Computed properties of SrCaSc2P2O2 (Pm)

This crystal was built from SrScPO (Pmc21) by replacing 50% of the Sr by Ca in an ordered pattern.

Method
The geometry is from HSE06 (our DFT code, 420 eV cutoff) under symmetry constraints. Values from r2SCAN (our DFT code) and the machine-learned potential MACE-MPA-0+D3(BJ) follow a separate relaxation.

Computing times, on virtual CPUs of a shared Intel Xeon server
Method | k-points | One run
HSE06 (our DFT code) | 6×4×4 | 2.9 min on 2 CPUs
r2SCAN (our DFT code) | 6×4×4 | 1.8 min on 1 CPU
LAK (VASP) | 6×4×4 | not given
r2SCANh (VASP) | 4×3×3 | not given
MACE-MPA-0+D3(BJ) | n/a | under 1 s on 1 CPU
One run is the wall time to compute the 8-atom cell from scratch, at fixed geometry with those k-points, plus any analysis of its bands, orbitals and charges, which differs between methods. Semilocal runs correct the energies, forces and stresses of r2SCANh (VASP) for a coarse k-mesh, and a single run's time leaves them out.

The formation energy's elemental references include orthorhombic P.

Structure
The crystal is monoclinic (Pm). Its primitive cell in extended XYZ format, in Å:
8
Lattice="4.4067 0 0 0 6.8375 0.0487 0 0.0447 6.0202" pbc="T T T"
O 2.203 2.505 5.601
O 2.203 4.331 2.587
P 0 1.616 2.892
P 0 5.37 5.999
Sc 2.203 2.624 3.588
Sc 2.203 4.193 0.586
Ca 0 1.479 5.984
Sr 0 5.456 3.035

Sr has 2 O at 2.51 and 3 P at 2.97 to 3.06 Å; Ca has 2 O at 2.46 and 2 P at 2.93 to 2.95 Å; Sc has 2 O at 1.98 to 2.02 and 2 P at 2.52 to 2.55 Å.

Properties
Property | HSE06 | r2SCAN | MACE-MPA-0+D3(BJ)
Band gap (eV) | 2.37 | 1.84 | n/a
Formation energy (eV/atom) | −2.239 | −2.330 | −2.187
Volume per atom (Å³) | 22.67 | 22.64 | 21.69
Bulk modulus (GPa) | n/a | n/a | 67
Harmonic-mean electron mass (m_e) | n/a | 1.142 | n/a
Harmonic-mean hole mass (m_e) | n/a | 0.67 | n/a

In HSE06 the gap is indirect. SG4 in the program VASP disagrees on the harmonic-mean hole mass, giving 0.47 m_e.

Stability
At 0 K, HSE06 finds no imaginary vibration at the zone centre.